Relaxed structures: SrPd2P2

Films of SrPd2P2 with (100) faces were cut to different thicknesses. Each has the bulk's composition, and bare surfaces. Indices refer to the conventional cell of the ordered crystal (I4/mmm). The in-plane lattice was held at the bulk's, and all atoms relaxed.

The (100) surface of SrPd2P2 (I4/mmm), 4.2 Å film, relaxed in r2SCAN (VASP):
10
Lattice="9.7779 0 0 0 4.2492 0 0 0 15.1018" pbc="T T F"
Sr 4.889 2.125 6.308
P 1.121 2.125 6.491
P 8.657 2.125 6.491
Pd 2.137 0 6.761
Pd 7.641 0 6.761
Pd 2.752 2.125 8.341
Pd 7.026 2.125 8.341
P 3.768 0 8.611
P 6.01 0 8.611
Sr 0 0 8.794

The (100) surface of SrPd2P2 (I4/mmm), 4.2 Å film, relaxed in PBEsol (GPAW):
10
Lattice="9.7218 0 0 0 4.2104 0 0 0 15.1018" pbc="T T F"
Sr 4.861 2.105 6.324
P 1.128 2.105 6.479
P 8.594 2.105 6.479
Pd 2.136 0 6.756
Pd 7.586 0 6.756
Pd 2.725 2.105 8.346
Pd 6.997 2.105 8.346
P 3.733 0 8.623
P 5.989 0 8.623
Sr 0 0 8.777

The (100) surface of SrPd2P2 (I4/mmm), 6.3 Å film, relaxed in r2SCAN (VASP):
15
Lattice="9.7779 0 0 0 4.2492 0 0 0 17.2036" pbc="T T F"
P 1.09 2.125 6.391
Sr 4.889 2.125 6.443
P 8.687 2.125 6.391
Pd 2.237 0 6.703
Pd 7.541 0 6.703
Sr 0 0 8.602
P 3.734 0 8.602
P 6.044 0 8.602
Pd 2.551 2.125 8.602
Pd 7.227 2.125 8.602
Pd 2.237 0 10.501
Pd 7.541 0 10.501
P 1.09 2.125 10.812
Sr 4.889 2.125 10.761
P 8.687 2.125 10.812

The (100) surface of SrPd2P2 (I4/mmm), 6.3 Å film, relaxed in PBEsol (GPAW):
15
Lattice="9.7218 0 0 0 4.2104 0 0 0 17.2036" pbc="T T F"
P 1.104 2.105 6.403
P 8.618 2.105 6.403
Sr 4.861 2.105 6.458
Pd 2.227 0 6.709
Pd 7.495 0 6.709
Sr 0 0 8.602
P 3.705 0 8.602
P 6.017 0 8.602
Pd 2.516 2.105 8.602
Pd 7.206 2.105 8.602
Pd 2.227 0 10.495
Pd 7.495 0 10.495
Sr 4.861 2.105 10.746
P 1.104 2.105 10.8
P 8.618 2.105 10.8

The (100) surface of SrPd2P2 (I4/mmm), 8.4 Å film, relaxed in r2SCAN (VASP):
20
Lattice="9.7779 0 0 0 4.2492 0 0 0 19.3054" pbc="T T F"
P 1.087 2.125 6.417
Sr 4.889 2.125 6.427
P 8.691 2.125 6.417
Pd 2.216 0 6.694
Pd 7.562 0 6.694
P 3.761 0 8.513
P 6.017 0 8.513
Pd 2.437 2.125 8.594
Pd 7.341 2.125 8.594
Sr 0 0 8.693
Sr 4.889 2.125 10.612
Pd 2.452 0 10.711
Pd 7.326 0 10.711
P 1.128 2.125 10.793
P 8.65 2.125 10.793
Pd 2.673 2.125 12.611
Pd 7.105 2.125 12.611
Sr 0 0 12.879
P 3.802 0 12.888
P 5.976 0 12.888

The (100) surface of SrPd2P2 (I4/mmm), 8.4 Å film, relaxed in PBEsol (GPAW):
20
Lattice="9.7218 0 0 0 4.2104 0 0 0 19.3054" pbc="T T F"
P 1.097 2.105 6.435
P 8.625 2.105 6.435
Sr 4.861 2.105 6.462
Pd 2.207 0 6.711
Pd 7.515 0 6.711
P 3.727 0 8.532
P 5.995 0 8.532
Pd 2.417 2.105 8.607
Pd 7.305 2.105 8.607
Sr 0 0 8.696
Sr 4.861 2.105 10.609
Pd 2.444 0 10.699
Pd 7.278 0 10.699
P 1.134 2.105 10.773
P 8.588 2.105 10.773
Pd 2.654 2.105 12.595
Pd 7.068 2.105 12.595
Sr 0 0 12.844
P 3.764 0 12.871
P 5.958 0 12.871
